Relaxed structures: TaW7

Biaxial strain was applied to TaW7 in the (001) plane. Positive strain is tensile. Indices refer to the conventional cell of the ordered crystal (C2/m). On the cubic axes of the simpler crystal in which Ta and W aren't told apart, (001) is of the type {332}. The atoms and the rest of the lattice relaxed, so that the only stress is the imposed one.

TaW7 (C2/m), relaxed in PBEsol (GPAW):
{"group": "C2/m", "cell": {"a": 10.506, "b": 8.956, "c": 2.745, "beta": 100.09}, "sites": [["Ta", "2c", 0, 0, 0.5], ["W", "2d", 0, 0.5, 0.5], ["W", "4i", 0.2483, 0.5, 0.9995], ["W", "8j", 0.1254, 0.2518, 0.2481]]}

TaW7 (C2/m), -0.75% biaxial strain in the (001) plane, relaxed in PBEsol (GPAW):
{"group": "C2/m", "cell": {"a": 10.428, "b": 8.889, "c": 2.762, "beta": 99.98}, "sites": [["Ta", "2c", 0, 0, 0.5], ["W", "2d", 0, 0.5, 0.5], ["W", "4i", 0.2483, 0.5, 0.9994], ["W", "8j", 0.1254, 0.2517, 0.2482]]}

TaW7 (C2/m), -1.5% biaxial strain in the (001) plane, relaxed in PBEsol (GPAW):
{"group": "C2/m", "cell": {"a": 10.349, "b": 8.822, "c": 2.783, "beta": 99.9}, "sites": [["Ta", "2c", 0, 0, 0.5], ["W", "2d", 0, 0.5, 0.5], ["W", "4i", 0.2484, 0.5, 0.9992], ["W", "8j", 0.1254, 0.2517, 0.2482]]}

TaW7 (C2/m), -2.25% biaxial strain in the (001) plane, relaxed in PBEsol (GPAW):
{"group": "C2/m", "cell": {"a": 10.27, "b": 8.755, "c": 2.804, "beta": 99.83}, "sites": [["Ta", "2c", 0, 0, 0.5], ["W", "2d", 0, 0.5, 0.5], ["W", "4i", 0.2484, 0.5, 0.9992], ["W", "8j", 0.1254, 0.2517, 0.2483]]}

TaW7 (C2/m), -2.25% biaxial strain in the (001) plane, other dimensions held, relaxed in PBEsol (GPAW):
{"group": "C2/m", "cell": {"a": 10.27, "b": 8.755, "c": 2.743, "beta": 99.87}, "sites": [["Ta", "2c", 0, 0, 0.5], ["W", "2d", 0, 0.5, 0.5], ["W", "4i", 0.2485, 0.5, 0.9997], ["W", "8j", 0.1253, 0.2516, 0.2485]]}
